Ga2InC2 (I4/mmm)

This crystal was built from Ga2BC2 (I4/mmm; itself made from Sc2BC2 by substitution) by replacing B by In.

Structure relaxed by PBEsol in a DFT program. Relaxed separately: the machine-learned potential MACE-MPA-0.

Computing times, on virtual CPUs of a shared Intel Xeon (Granite Rapids) server
Method | k-points | One run
PBEsol | 11×11×11 | 39 s on 1 CPU
MACE-MPA-0 | n/a | under 1 s on 1 CPU
One run is the wall time to compute the 5-atom cell from scratch, at fixed geometry with those k-points, plus any analysis of its bands, orbitals and charges, which differs between methods.

The cell's proportions changed by 52% as it relaxed. A machine-learned potential finds that this structure, once disturbed, distorts and gains at least 295 meV per atom. The density of states is a broadened average over interpolated bands, and can be 20% or more from the value at the Fermi level itself. The formation energy's elemental references include diamond-cubic C.

The crystal is tetragonal, I4/mmm (No. 139), with a = 3.039 Å, c = 14.348 Å. Its sites are In 2a (0, 0, 0); C 4e (0, 0, 0.1643); Ga 4e (0, 0, 0.3210).

Property | Method and value
Formation energy (eV/atom) | PBEsol gives 0.948, MACE-MPA-0 gives 0.869
Volume per atom (Å³) | PBEsol gives 13.25, MACE-MPA-0 gives 13.74
Bulk modulus (GPa) | MACE-MPA-0 gives 115
Density of states at E_F (states/eV per atom) | PBEsol gives 0.43
Highest phonon at Γ (cm⁻¹) | PBEsol gives 451, MACE-MPA-0 gives 397

It has no band gap in PBEsol.

At 0 K, PBEsol finds no imaginary vibration at the zone centre, though MACE-MPA-0 finds it unstable, with imaginary vibration in a supercell of 80 atoms (down to 95i cm⁻¹). In PBEsol it is unstable against its elements.